Tetragonal GeWO5 from first principles

GeWO5 was derived from SnWO5 (I4mm; itself made from Ta2O5 by substitution) by replacing Sn by Ge.

The geometry is from PBEsol (VASP, 520 eV cutoff) under symmetry constraints. Single-point runs followed with rSCAN (VASP). Values from the machine-learned potential PET-OMat-S follow a separate relaxation.

Computing times, on virtual CPUs of a shared server
Method | k-points | One run
PBEsol (VASP) | 6×6×6 | 84 s on 1 CPU
rSCAN (VASP) | 6×6×6 | 7.4 min on 1 CPU
PET-OMat-S | n/a | under 1 s on 1 CPU
One run is the wall time to compute the 7-atom cell from scratch, at fixed geometry with those k-points, plus any analysis of its bands, orbitals and charges, which differs between methods.

A machine-learned potential finds that this structure, once disturbed, distorts and gains at least 95 meV per atom. Spin-orbit coupling is left out of the properties listed below, though the crystal holds W.

The crystal is tetragonal (I4mm). Its primitive cell in JSON:
{"lattice_angstrom": [[-2.5323, 2.5323, 4.4149], [2.5323, -2.5323, 4.4149], [2.5323, 2.5323, -4.4149]], "species": ["O", "O", "O", "O", "O", "Ge", "W"], "fractional": [[0.9991, 0.9991, 0.0], [0.5035, 0.9985, 0.0], [0.9985, 0.5035, 0.0], [0.9985, 0.9985, 0.4951], [0.5035, 0.5035, 0.5049], [0.7942, 0.7942, 0.0], [0.2027, 0.2027, 0.0]]}

Ge has 5 O at 1.81 Å; W has 5 O at 1.80 to 1.86 Å.

At 0 K, PET-OMat-S finds it unstable, with imaginary vibration at the zone centre (down to 173i cm⁻¹).

Property | Method and value
Band gap (eV) | PBEsol gives 1.85, rSCAN gives 2.24
Formation energy (eV/atom) | PBEsol gives −1.788
Volume per atom (Å³) | PBEsol gives 16.18, PET-OMat-S gives 16.71

In PBEsol the gap is indirect; the valence edge is mainly O p; the conduction edge is mainly W d.